CdSiGeO5 (C2/c)

This crystal was modelled from CdSnGeO5 (C2/c) by replacing Sn by Si.

Method
The DFT code relaxed the cell in HSE06, with the DFT code's soft PAW datasets, plane waves to 420 eV, Gaussian smearing of 0.02 eV, and energies, forces and stresses corrected to twice the k-points along each axis by r2SCAN's change. A copy was also relaxed with r2SCAN and the machine-learned potential MACE-MPA-0.

Computing times, on virtual CPUs of a shared AMD EPYC server
Method | k-points | One run
HSE06 | 3×3×3 | 68 s on 1 CPU
r2SCAN | 5×5×4 | 72 s on 1 CPU
HISS | 3×3×3 | 88 s on 1 CPU
MACE-MPA-0 | n/a | under 1 s on 1 CPU
One run is the wall time to compute the 16-atom cell from scratch, at fixed geometry with those k-points, plus any analysis of its bands, orbitals and charges, which differs between methods. Semilocal runs correct the energies, forces and stresses of HSE06 and HISS for a coarse k-mesh, and a single run's time leaves them out.

The HSE06 k-mesh is coarse, which can put its gap about 0.05 eV off.

Structure
data_CdSiGeO5
_symmetry_space_group_name_H-M 'C2/c'
_symmetry_Int_Tables_number 15
_cell_length_a 6.481
_cell_length_b 8.499
_cell_length_c 6.76
_cell_angle_alpha 90
_cell_angle_beta 114.21
_cell_angle_gamma 90
loop_
_atom_site_label
_atom_site_fract_x
_atom_site_fract_y
_atom_site_fract_z
O1 0 0.0568 0.75
O2 0.0929 0.1989 0.092
O3 0.2956 0.0524 0.5842
Ge1 0 0.3171 0.25
Cd1 0 0.6787 0.25
Si1 0 0 0

Stability
At 0 K, HSE06 finds no imaginary vibration at the zone centre, though PBEsol in a DFT program finds it unstable against strain.

Properties
Property | Method and value
Band gap (eV) | HSE06 gives 3.87, r2SCAN gives 2.75
Formation energy (eV/atom) | HSE06 gives −1.932, r2SCAN gives −2.068, MACE-MPA-0 gives −2.011
Volume per atom (Å³) | HSE06 gives 10.61, r2SCAN gives 10.56, MACE-MPA-0 gives 11.02
Harmonic-mean electron mass (m_e) | r2SCAN gives 0.316
Harmonic-mean hole mass (m_e) | r2SCAN gives 2.52
Highest TO phonon at Γ (cm⁻¹) | HSE06 gives 932, r2SCAN gives 923, MACE-MPA-0 gives 863

In HSE06 the gap is indirect. The hybrid HISS in a DFT program disagrees on the band gap, giving 5.09 eV.